Relaxed structures: Zr6InC

In Zr6InC, one C atom in 4 was replaced by B or N. All runs used one cell of 32 atoms, in which the atoms and the lattice relaxed.

Zr6InC (R-3), relaxed in r2SCAN+SOC:
{"group": "R-3", "cell": {"a": 8.642, "c": 7.812}, "sites": [["C", "3b", 0, 0, 0.5], ["In", "3a", 0, 0, 0], ["Zr", "18f", 0.0738, 0.8288, 0.6615]]}

Zr6InC (R-3), relaxed in HSE06:
{"group": "R-3", "cell": {"a": 8.635, "c": 7.81}, "sites": [["C", "3b", 0, 0, 0.5], ["In", "3a", 0, 0, 0], ["Zr", "18f", 0.0741, 0.244, 0.6608]]}

Zr6InC (R-3), relaxed in HISS:
{"group": "R-3", "cell": {"a": 8.648, "c": 7.799}, "sites": [["C", "3b", 0, 0, 0.5], ["In", "3a", 0, 0, 0], ["Zr", "18f", 0.0767, 0.2447, 0.6601]]}

B substituting for C in Zr6InC (R-3), 1 in 4, relaxed in r2SCAN:
{"group": "R-3", "cell": {"a": 8.65, "c": 31.379}, "sites": [["B", "3b", 0, 0, 0.5], ["C", "3a", 0, 0, 0], ["C", "6c", 0, 0, 0.25], ["In", "6c", 0, 0, 0.1251], ["In", "6c", 0, 0, 0.3749], ["Zr", "18f", 0.0706, 0.2463, 0.5419], ["Zr", "18f", 0.0709, 0.2433, 0.7905], ["Zr", "18f", 0.0724, 0.2436, 0.2906], ["Zr", "18f", 0.0729, 0.2443, 0.0403]]}

B substituting for C in Zr6InC (R-3), 1 in 4, relaxed in PBEsol:
{"group": "R-3", "cell": {"a": 8.52, "c": 31.103}, "sites": [["B", "3a", 0, 0, 0], ["C", "3b", 0, 0, 0.5], ["C", "6c", 0, 0, 0.2501], ["In", "6c", 0, 0, 0.1252], ["In", "6c", 0, 0, 0.375], ["Zr", "18f", 0.0662, 0.8203, 0.0425], ["Zr", "18f", 0.0664, 0.8239, 0.2909], ["Zr", "18f", 0.0678, 0.8251, 0.7909], ["Zr", "18f", 0.0685, 0.8248, 0.5406]]}

B substituting for C in Zr6InC (R-3), 1 in 4, relaxed in r2SCAN+SOC:
{"group": "R-3", "cell": {"a": 8.65, "c": 31.367}, "sites": [["B", "3a", 0, 0, 0], ["C", "3b", 0, 0, 0.5], ["C", "6c", 0, 0, 0.25], ["In", "6c", 0, 0, 0.1251], ["In", "6c", 0, 0, 0.3749], ["Zr", "18f", 0.0706, 0.8242, 0.0419], ["Zr", "18f", 0.071, 0.8276, 0.2905], ["Zr", "18f", 0.0725, 0.8288, 0.7906], ["Zr", "18f", 0.073, 0.8287, 0.5403]]}

B substituting for C in Zr6InC (R-3), 1 in 4, relaxed in HSE06:
{"group": "R-3", "cell": {"a": 8.639, "c": 31.387}, "sites": [["B", "3b", 0, 0, 0.5], ["C", "3a", 0, 0, 0], ["C", "6c", 0, 0, 0.25], ["In", "6c", 0, 0, 0.125], ["In", "6c", 0, 0, 0.3749], ["Zr", "18f", 0.07, 0.2418, 0.7904], ["Zr", "18f", 0.07, 0.2451, 0.5417], ["Zr", "18f", 0.0719, 0.2422, 0.2905], ["Zr", "18f", 0.0725, 0.2429, 0.0402]]}

N substituting for C in Zr6InC (R-3), 1 in 4, relaxed in r2SCAN:
{"group": "R-3", "cell": {"a": 8.63, "c": 31.166}, "sites": [["C", "3b", 0, 0, 0.5], ["C", "6c", 0, 0, 0.2502], ["In", "6c", 0, 0, 0.1251], ["In", "6c", 0, 0, 0.3749], ["N", "3a", 0, 0, 0], ["Zr", "18f", 0.0739, 0.8281, 0.7901], ["Zr", "18f", 0.0741, 0.8273, 0.2904], ["Zr", "18f", 0.0743, 0.8286, 0.5405], ["Zr", "18f", 0.0744, 0.8294, 0.0398]]}

N substituting for C in Zr6InC (R-3), 1 in 4, relaxed in PBEsol:
{"group": "R-3", "cell": {"a": 8.503, "c": 30.914}, "sites": [["C", "3a", 0, 0, 0], ["C", "6c", 0, 0, 0.2497], ["In", "6c", 0, 0, 0.1251], ["In", "6c", 0, 0, 0.3749], ["N", "3b", 0, 0, 0.5], ["Zr", "18f", 0.0682, 0.2456, 0.7908], ["Zr", "18f", 0.0685, 0.2434, 0.5401], ["Zr", "18f", 0.0686, 0.2445, 0.2905], ["Zr", "18f", 0.069, 0.2443, 0.0409]]}

N substituting for C in Zr6InC (R-3), 1 in 4, relaxed in r2SCAN+SOC:
{"group": "R-3", "cell": {"a": 8.63, "c": 31.161}, "sites": [["C", "3b", 0, 0, 0.5], ["C", "6c", 0, 0, 0.2503], ["In", "6c", 0, 0, 0.1251], ["In", "6c", 0, 0, 0.3749], ["N", "3a", 0, 0, 0], ["Zr", "18f", 0.074, 0.8281, 0.7901], ["Zr", "18f", 0.0741, 0.8273, 0.2904], ["Zr", "18f", 0.0743, 0.8286, 0.5405], ["Zr", "18f", 0.0745, 0.8295, 0.0398]]}

N substituting for C in Zr6InC (R-3), 1 in 4, relaxed in HSE06:
{"group": "R-3", "cell": {"a": 8.625, "c": 31.12}, "sites": [["C", "3b", 0, 0, 0.5], ["C", "6c", 0, 0, 0.2502], ["In", "6c", 0, 0, 0.1251], ["In", "6c", 0, 0, 0.3749], ["N", "3a", 0, 0, 0], ["Zr", "18f", 0.0748, 0.8297, 0.7899], ["Zr", "18f", 0.0751, 0.8302, 0.5403], ["Zr", "18f", 0.0756, 0.8293, 0.2901], ["Zr", "18f", 0.076, 0.8314, 0.0396]]}

N substituting for C in Zr6InC (R-3), 1 in 4, relaxed in HISS:
{"group": "R-3", "cell": {"a": 8.637, "c": 31.074}, "sites": [["C", "3b", 0, 0, 0.5], ["C", "6c", 0, 0, 0.2502], ["In", "6c", 0, 0, 0.1251], ["In", "6c", 0, 0, 0.3749], ["N", "3a", 0, 0, 0], ["Zr", "18f", 0.0776, 0.8318, 0.7898], ["Zr", "18f", 0.0778, 0.8322, 0.5401], ["Zr", "18f", 0.0785, 0.8316, 0.29], ["Zr", "18f", 0.0789, 0.8336, 0.0395]]}
